Relaxed structures: Cu4ZnHgSn2Se6Te2

A uniaxial stress strained Cu4ZnHgSn2Se6Te2 along [010]. Positive strain is tensile. Indices refer to the conventional cell of the ordered crystal (Cm). The atoms and the rest of the lattice relaxed, so that the only stress is the imposed one.

Cu4ZnHgSn2Se6Te2 (Cm), relaxed in optPBE-vdW (VASP):
{"group": "Cm", "cell": {"a": 11.856, "b": 8.452, "c": 8.501, "beta": 90.35}, "sites": [["Cu", "4b", 0, 0.2674, 0.4961], ["Cu", "4b", 0.4987, 0.2593, 0.0061], ["Hg", "2a", 0.2584, 0, 0.7533], ["Se", "2a", 0.1127, 0, 0.002], ["Se", "2a", 0.1236, 0.5, 0.4879], ["Se", "4b", 0.3874, 0.2558, 0.251], ["Se", "4b", 0.4003, 0.2553, 0.75], ["Sn", "2a", 0.2556, 0, 0.2389], ["Sn", "2a", 0.2601, 0.5, 0.7399], ["Te", "2a", 0.1074, 0, 0.4945], ["Te", "2a", 0.1172, 0.5, 0.0082], ["Zn", "2a", 0.2598, 0.5, 0.2572]]}

Cu4ZnHgSn2Se6Te2 (Cm), -3% uniaxial strain along [010], relaxed in r2SCAN (VASP):
{"group": "Cm", "cell": {"a": 11.902, "b": 8.042, "c": 8.345, "beta": 90.32}, "sites": [["Cu", "4b", 0.4966, 0.2588, 0.0052], ["Cu", "4b", 0.4976, 0.2306, 0.4962], ["Hg", "2a", 0.2545, 0, 0.7544], ["Se", "2a", 0.1147, 0, 0.0034], ["Se", "2a", 0.1279, 0.5, 0.4886], ["Se", "4b", 0.3881, 0.2546, 0.2504], ["Se", "4b", 0.4001, 0.2533, 0.7497], ["Sn", "2a", 0.2543, 0, 0.2394], ["Sn", "2a", 0.2604, 0.5, 0.7396], ["Te", "2a", 0.1092, 0, 0.4943], ["Te", "2a", 0.1212, 0.5, 0.0079], ["Zn", "2a", 0.2605, 0.5, 0.2574]]}

Cu4ZnHgSn2Se6Te2 (Cm), -3% uniaxial strain along [010], relaxed in PBEsol (VASP):
{"group": "Cm", "cell": {"a": 11.806, "b": 8.004, "c": 8.295, "beta": 90.3}, "sites": [["Cu", "4b", 0.4962, 0.2588, 0.0055], ["Cu", "4b", 0.4975, 0.2299, 0.496], ["Hg", "2a", 0.2553, 0, 0.7543], ["Se", "2a", 0.1127, 0, 0.0002], ["Se", "2a", 0.1259, 0.5, 0.4866], ["Se", "4b", 0.3899, 0.2562, 0.2508], ["Se", "4b", 0.4019, 0.2511, 0.7498], ["Sn", "2a", 0.2539, 0, 0.2385], ["Sn", "2a", 0.2603, 0.5, 0.7398], ["Te", "2a", 0.1075, 0, 0.4959], ["Te", "2a", 0.1198, 0.5, 0.0104], ["Zn", "2a", 0.2608, 0.5, 0.2582]]}

Cu4ZnHgSn2Se6Te2 (Cm), -3% uniaxial strain along [010], relaxed in optPBE-vdW (VASP):
{"group": "Cm", "cell": {"a": 12.09, "b": 8.199, "c": 8.502, "beta": 90.31}, "sites": [["Cu", "4b", 0.4965, 0.2587, 0.0057], ["Cu", "4b", 0.4979, 0.2302, 0.496], ["Hg", "2a", 0.2549, 0, 0.7534], ["Se", "2a", 0.1138, 0, 0.0023], ["Se", "2a", 0.127, 0.5, 0.4877], ["Se", "4b", 0.3886, 0.2552, 0.2508], ["Se", "4b", 0.4012, 0.2528, 0.7498], ["Sn", "2a", 0.254, 0, 0.2392], ["Sn", "2a", 0.2605, 0.5, 0.7401], ["Te", "2a", 0.1082, 0, 0.4945], ["Te", "2a", 0.1204, 0.5, 0.009], ["Zn", "2a", 0.2603, 0.5, 0.2572]]}

Cu4ZnHgSn2Se6Te2 (Cm), -1.5% uniaxial strain along [010], relaxed in r2SCAN (VASP):
{"group": "Cm", "cell": {"a": 11.791, "b": 8.167, "c": 8.347, "beta": 90.32}, "sites": [["Cu", "4b", 0.4977, 0.2594, 0.0053], ["Cu", "4b", 0.4984, 0.2319, 0.496], ["Hg", "2a", 0.2565, 0, 0.7542], ["Se", "2a", 0.1144, 0, 0.0032], ["Se", "2a", 0.126, 0.5, 0.489], ["Se", "4b", 0.3875, 0.2551, 0.2504], ["Se", "4b", 0.3998, 0.2546, 0.7497], ["Sn", "2a", 0.2553, 0, 0.2393], ["Sn", "2a", 0.2602, 0.5, 0.7397], ["Te", "2a", 0.109, 0, 0.4946], ["Te", "2a", 0.1195, 0.5, 0.0079], ["Zn", "2a", 0.2597, 0.5, 0.2577]]}

Cu4ZnHgSn2Se6Te2 (Cm), -1.5% uniaxial strain along [010], relaxed in PBEsol (VASP):
{"group": "Cm", "cell": {"a": 11.694, "b": 8.128, "c": 8.293, "beta": 90.31}, "sites": [["Cu", "4b", 0.4974, 0.2594, 0.0056], ["Cu", "4b", 0.4985, 0.2314, 0.4961], ["Hg", "2a", 0.2571, 0, 0.7542], ["Se", "2a", 0.1123, 0, 0.0001], ["Se", "2a", 0.124, 0.5, 0.4866], ["Se", "4b", 0.3894, 0.2566, 0.2508], ["Se", "4b", 0.4015, 0.2524, 0.7499], ["Sn", "2a", 0.2549, 0, 0.2385], ["Sn", "2a", 0.26, 0.5, 0.7397], ["Te", "2a", 0.1072, 0, 0.496], ["Te", "2a", 0.118, 0.5, 0.0101], ["Zn", "2a", 0.2606, 0.5, 0.258]]}

Cu4ZnHgSn2Se6Te2 (Cm), -1.5% uniaxial strain along [010], relaxed in optPBE-vdW (VASP):
{"group": "Cm", "cell": {"a": 11.976, "b": 8.326, "c": 8.502, "beta": 90.32}, "sites": [["Cu", "4b", 0.4976, 0.2591, 0.0058], ["Cu", "4b", 0.4989, 0.2316, 0.4959], ["Hg", "2a", 0.2567, 0, 0.7534], ["Se", "2a", 0.1132, 0, 0.0021], ["Se", "2a", 0.1253, 0.5, 0.4879], ["Se", "4b", 0.388, 0.2555, 0.2508], ["Se", "4b", 0.4008, 0.2539, 0.7498], ["Sn", "2a", 0.2547, 0, 0.239], ["Sn", "2a", 0.2603, 0.5, 0.7401], ["Te", "2a", 0.1078, 0, 0.4946], ["Te", "2a", 0.1188, 0.5, 0.0089], ["Zn", "2a", 0.26, 0.5, 0.2573]]}

Cu4ZnHgSn2Se6Te2 (Cm), +1.5% uniaxial strain along [010], relaxed in r2SCAN (VASP):
{"group": "Cm", "cell": {"a": 11.576, "b": 8.415, "c": 8.339, "beta": 90.3}, "sites": [["Cu", "4b", 0.0008, 0.2662, 0.4961], ["Cu", "4b", 0.4998, 0.2602, 0.0057], ["Hg", "2a", 0.2594, 0, 0.7536], ["Se", "2a", 0.1128, 0, 0.0028], ["Se", "2a", 0.1229, 0.5, 0.489], ["Se", "4b", 0.3864, 0.2554, 0.2506], ["Se", "4b", 0.3988, 0.256, 0.7499], ["Sn", "2a", 0.2569, 0, 0.2389], ["Sn", "2a", 0.2604, 0.5, 0.7396], ["Te", "2a", 0.1074, 0, 0.4945], ["Te", "2a", 0.1163, 0.5, 0.0076], ["Zn", "2a", 0.2596, 0.5, 0.2574]]}

Cu4ZnHgSn2Se6Te2 (Cm), +1.5% uniaxial strain along [010], relaxed in PBEsol (VASP):
{"group": "Cm", "cell": {"a": 11.464, "b": 8.375, "c": 8.284, "beta": 90.32}, "sites": [["Cu", "4b", 0.0008, 0.2664, 0.4962], ["Cu", "4b", 0.4995, 0.2602, 0.0059], ["Hg", "2a", 0.26, 0, 0.7543], ["Se", "2a", 0.1109, 0, 0.0003], ["Se", "2a", 0.1207, 0.5, 0.4869], ["Se", "4b", 0.3882, 0.2572, 0.251], ["Se", "4b", 0.4003, 0.2541, 0.75], ["Sn", "2a", 0.2569, 0, 0.2384], ["Sn", "2a", 0.2601, 0.5, 0.7393], ["Te", "2a", 0.106, 0, 0.4958], ["Te", "2a", 0.1148, 0.5, 0.0091], ["Zn", "2a", 0.2603, 0.5, 0.2578]]}

Cu4ZnHgSn2Se6Te2 (Cm), +1.5% uniaxial strain along [010], relaxed in optPBE-vdW (VASP):
{"group": "Cm", "cell": {"a": 11.74, "b": 8.579, "c": 8.5, "beta": 90.34}, "sites": [["Cu", "4b", 0.001, 0.2667, 0.4959], ["Cu", "4b", 0.4997, 0.2594, 0.0061], ["Hg", "2a", 0.2595, 0, 0.7535], ["Se", "2a", 0.1118, 0, 0.0024], ["Se", "2a", 0.1223, 0.5, 0.4883], ["Se", "4b", 0.3869, 0.2558, 0.2509], ["Se", "4b", 0.3998, 0.2558, 0.7499], ["Sn", "2a", 0.2564, 0, 0.239], ["Sn", "2a", 0.2605, 0.5, 0.7398], ["Te", "2a", 0.1065, 0, 0.4945], ["Te", "2a", 0.1158, 0.5, 0.0078], ["Zn", "2a", 0.2597, 0.5, 0.2571]]}

Cu4ZnHgSn2Se6Te2 (Cm), +3% uniaxial strain along [010], relaxed in r2SCAN (VASP):
{"group": "Cm", "cell": {"a": 11.459, "b": 8.54, "c": 8.342, "beta": 90.32}, "sites": [["Cu", "4b", 0.0006, 0.24, 0.0057], ["Cu", "4b", 0.0017, 0.2659, 0.4962], ["Hg", "2a", 0.2602, 0, 0.7536], ["Se", "2a", 0.1117, 0, 0.0029], ["Se", "2a", 0.122, 0.5, 0.4893], ["Se", "4b", 0.386, 0.255, 0.2507], ["Se", "4b", 0.3983, 0.2562, 0.7499], ["Sn", "2a", 0.2575, 0, 0.2388], ["Sn", "2a", 0.261, 0.5, 0.7397], ["Te", "2a", 0.1064, 0, 0.4942], ["Te", "2a", 0.1153, 0.5, 0.0074], ["Zn", "2a", 0.2601, 0.5, 0.2575]]}

Cu4ZnHgSn2Se6Te2 (Cm), +3% uniaxial strain along [010], relaxed in PBEsol (VASP):
{"group": "Cm", "cell": {"a": 11.346, "b": 8.499, "c": 8.285, "beta": 90.33}, "sites": [["Cu", "4b", 0.0005, 0.2399, 0.0061], ["Cu", "4b", 0.0017, 0.2659, 0.4963], ["Hg", "2a", 0.261, 0, 0.7543], ["Se", "2a", 0.1098, 0, 0.0004], ["Se", "2a", 0.1195, 0.5, 0.4872], ["Se", "4b", 0.3877, 0.257, 0.2511], ["Se", "4b", 0.3999, 0.2544, 0.75], ["Sn", "2a", 0.2576, 0, 0.2382], ["Sn", "2a", 0.2607, 0.5, 0.7392], ["Te", "2a", 0.105, 0, 0.4956], ["Te", "2a", 0.1136, 0.5, 0.0086], ["Zn", "2a", 0.2606, 0.5, 0.2578]]}

Cu4ZnHgSn2Se6Te2 (Cm), +3% uniaxial strain along [010], relaxed in optPBE-vdW (VASP):
{"group": "Cm", "cell": {"a": 11.623, "b": 8.706, "c": 8.5, "beta": 90.34}, "sites": [["Cu", "4b", 0.0007, 0.2404, 0.0063], ["Cu", "4b", 0.0019, 0.266, 0.496], ["Hg", "2a", 0.2605, 0, 0.7534], ["Se", "2a", 0.1109, 0, 0.0026], ["Se", "2a", 0.121, 0.5, 0.4886], ["Se", "4b", 0.3865, 0.2557, 0.2509], ["Se", "4b", 0.3994, 0.2562, 0.75], ["Sn", "2a", 0.2573, 0, 0.239], ["Sn", "2a", 0.261, 0.5, 0.7397], ["Te", "2a", 0.1056, 0, 0.4942], ["Te", "2a", 0.1145, 0.5, 0.0073], ["Zn", "2a", 0.2596, 0.5, 0.257]]}

Cu4ZnHgSn2Se6Te2 (Cm), +3% uniaxial strain along [010], other dimensions held, relaxed in r2SCAN (VASP):
{"group": "Cm", "cell": {"a": 11.682, "b": 8.54, "c": 8.345, "beta": 90.33}, "sites": [["Cu", "4b", 0.0009, 0.2399, 0.0055], ["Cu", "4b", 0.0018, 0.2659, 0.4961], ["Hg", "2a", 0.2598, 0, 0.7534], ["Se", "2a", 0.1124, 0, 0.0033], ["Se", "2a", 0.1225, 0.5, 0.4899], ["Se", "4b", 0.3856, 0.2548, 0.2505], ["Se", "4b", 0.3978, 0.2562, 0.7498], ["Sn", "2a", 0.2572, 0, 0.239], ["Sn", "2a", 0.2613, 0.5, 0.7398], ["Te", "2a", 0.107, 0, 0.4942], ["Te", "2a", 0.1159, 0.5, 0.007], ["Zn", "2a", 0.2592, 0.5, 0.2576]]}

Cu4ZnHgSn2Se6Te2 (Cm), +3% uniaxial strain along [010], other dimensions held, relaxed in PBEsol (VASP):
{"group": "Cm", "cell": {"a": 11.576, "b": 8.499, "c": 8.29, "beta": 90.32}, "sites": [["Cu", "4b", 0.0005, 0.2397, 0.0057], ["Cu", "4b", 0.0017, 0.2658, 0.4961], ["Hg", "2a", 0.2606, 0, 0.7543], ["Se", "2a", 0.1106, 0, 0.001], ["Se", "2a", 0.1201, 0.5, 0.4877], ["Se", "4b", 0.3875, 0.2567, 0.2508], ["Se", "4b", 0.3993, 0.2544, 0.7499], ["Sn", "2a", 0.2574, 0, 0.2387], ["Sn", "2a", 0.2607, 0.5, 0.7394], ["Te", "2a", 0.1057, 0, 0.4959], ["Te", "2a", 0.1141, 0.5, 0.0085], ["Zn", "2a", 0.2601, 0.5, 0.2577]]}

Cu4ZnHgSn2Se6Te2 (Cm), +3% uniaxial strain along [010], other dimensions held, relaxed in optPBE-vdW (VASP):
{"group": "Cm", "cell": {"a": 11.855, "b": 8.706, "c": 8.501, "beta": 90.34}, "sites": [["Cu", "4b", 0.0008, 0.24, 0.0061], ["Cu", "4b", 0.002, 0.2657, 0.4958], ["Hg", "2a", 0.2601, 0, 0.7533], ["Se", "2a", 0.1116, 0, 0.003], ["Se", "2a", 0.1216, 0.5, 0.4892], ["Se", "4b", 0.3862, 0.2555, 0.2508], ["Se", "4b", 0.3988, 0.2563, 0.7499], ["Sn", "2a", 0.2571, 0, 0.2392], ["Sn", "2a", 0.2611, 0.5, 0.7399], ["Te", "2a", 0.1064, 0, 0.4943], ["Te", "2a", 0.115, 0.5, 0.0072], ["Zn", "2a", 0.2591, 0.5, 0.257]]}
